Trigonal Cr3Co4Zn from first principles

This crystal was built from Ti3Co4Zn (R-3m) by replacing Ti by Cr.

Method
We optimised the atoms and lattice with plane-wave r2SCAN, keeping the symmetry. For comparison we relaxed it with PBEsol and the machine-learned potential MACE-MPA-0.

Computing times, on virtual CPUs of a shared AMD EPYC server
Method | k-points | One run
r2SCAN | 11×11×11 | 1.7 min on 2 CPUs
PBEsol | 11×11×11 | 2.6 min on 1 CPU
r2SCAN+rVV10 | 11×11×11 | 63 s on 2 CPUs
MACE-MPA-0 | n/a | under 1 s on 1 CPU
PBEsol+DMFT (w2dynamics) | 10×10×10 | not given
One run is the wall time to compute the 8-atom cell from scratch, at fixed geometry with those k-points, plus any analysis of its bands, orbitals and charges, which differs between methods. DMFT's k-points and times are for primitive cells, which can have fewer atoms, and one run covers its bands and all the iterations of its loop.

The density of states is a broadened average over interpolated bands, and can be 20% or more from the value at the Fermi level itself. Bulk Cr3Co4Zn was computed with parallel spins. At its relaxed geometry under PBEsol, one antiparallel start ends about 30 meV per magnetic atom higher, and no other order was tried.

Properties
Property | r2SCAN | PBEsol | MACE-MPA-0
Formation energy (eV/atom) | 0.164 | 0.120 | 0.121
Spin moment per atom (μB) | 1.02 | 1.00 | n/a
Volume per atom (Å³) | 11.28 | 11.06 | 11.71
Bulk modulus (GPa) | n/a | 238 | 165
Density of states at E_F (states/eV per atom) | 0.78 | 0.91 | n/a
Shear modulus (GPa) | n/a | 92 | 45

It has no band gap in r2SCAN, and the states at the Fermi level are mainly Cr d and Co d. The hybrid HSE06 in a DFT program has no result, as its electronic state failed the program's own checks. Dynamical mean-field theory (PBEsol+DMFT in w2dynamics; U = 7.3 eV and J = 0.88 eV on Co d; U = 4.5 eV and J = 0.7 eV on Cr d) describes the paramagnet at 600 K. Such results depend on U and J. The paramagnet is a metal whose quasiparticles are damped, so its mass enhancement is rough. It has a mass enhancement of 3.2 and unscreened d moments of up to 1.9 μB.

Stability
At 0 K, r2SCAN finds no imaginary vibration at the zone centre. In r2SCAN it is unstable against its elements.

Structure
data_Cr3Co4Zn
_symmetry_space_group_name_H-M 'R-3m'
_symmetry_Int_Tables_number 166
_cell_length_a 3.987
_cell_length_b 3.987
_cell_length_c 19.654
_cell_angle_alpha 90
_cell_angle_beta 90
_cell_angle_gamma 120
loop_
_atom_site_label
_atom_site_fract_x
_atom_site_fract_y
_atom_site_fract_z
Cr1 0 0 0
Cr2 0 0 0.2486
Co1 0 0 0.1217
Co2 0 0 0.3726
Zn1 0 0 0.5